Relaxed structures: Ta2Nb2CN3

In Ta2Nb2CN3, every Ta atom was replaced by Ti, V or W. Each began in the structure of Ta2Nb2CN3, and the atoms and the lattice relaxed within its symmetry.

Ta2Nb2CN3 (Amm2), relaxed in PBEsol:
{"group": "Amm2", "cell": {"a": 2.854, "b": 5.908, "c": 10.23}, "sites": [["C", "2a", 0, 0, 0.6655], ["N", "2a", 0, 0, 0.166], ["N", "4d", 0, 0.2479, 0.4177], ["Nb", "2b", 0.5, 0, 0.3336], ["Nb", "2b", 0.5, 0, 0.833], ["Ta", "4e", 0.5, 0.249, 0.5832]]}

Ti2Nb2CN3 (Amm2), relaxed in PBEsol:
{"group": "Amm2", "cell": {"a": 2.771, "b": 5.865, "c": 10.147}, "sites": [["C", "2a", 0, 0, 0.6651], ["N", "2a", 0, 0, 0.165], ["N", "4d", 0, 0.2482, 0.4185], ["Nb", "2b", 0.5, 0, 0.331], ["Nb", "2b", 0.5, 0, 0.8312], ["Ti", "4e", 0.5, 0.2493, 0.5853]]}

V2Nb2CN3 (Amm2), relaxed in PBEsol:
{"group": "Amm2", "cell": {"a": 2.748, "b": 5.721, "c": 9.858}, "sites": [["C", "2a", 0, 0, 0.6597], ["N", "2a", 0, 0, 0.1613], ["N", "4d", 0, 0.2479, 0.4228], ["Nb", "2b", 0.5, 0, 0.3326], ["Nb", "2b", 0.5, 0, 0.8337], ["V", "4e", 0.5, 0.2488, 0.5836]]}

W2Nb2CN3 (Amm2), relaxed in PBEsol:
{"group": "Amm2", "cell": {"a": 2.832, "b": 5.816, "c": 10.097}, "sites": [["C", "2a", 0, 0, 0.6632], ["N", "2a", 0, 0, 0.1645], ["N", "4d", 0, 0.2485, 0.4197], ["Nb", "2b", 0.5, 0, 0.3336], ["Nb", "2b", 0.5, 0, 0.834], ["W", "4e", 0.5, 0.2489, 0.5827]]}

W2Nb2CN3 (Amm2), held on the lattice of Ta2Nb2CN3, relaxed in r2SCAN:
{"group": "Amm2", "cell": {"a": 2.868, "b": 5.943, "c": 10.291}, "sites": [["C", "2a", 0, 0, 0.6628], ["N", "2a", 0, 0, 0.1642], ["N", "4d", 0, 0.2483, 0.42], ["Nb", "2b", 0.5, 0, 0.3337], ["Nb", "2b", 0.5, 0, 0.8337], ["W", "4e", 0.5, 0.2481, 0.5828]]}

W2Nb2CN3 (Amm2), held on the lattice of Ta2Nb2CN3, relaxed in PBEsol:
{"group": "Amm2", "cell": {"a": 2.854, "b": 5.908, "c": 10.23}, "sites": [["C", "2a", 0, 0, 0.6629], ["N", "2a", 0, 0, 0.1644], ["N", "4d", 0, 0.2484, 0.4198], ["Nb", "2b", 0.5, 0, 0.3337], ["Nb", "2b", 0.5, 0, 0.834], ["W", "4e", 0.5, 0.2486, 0.5826]]}
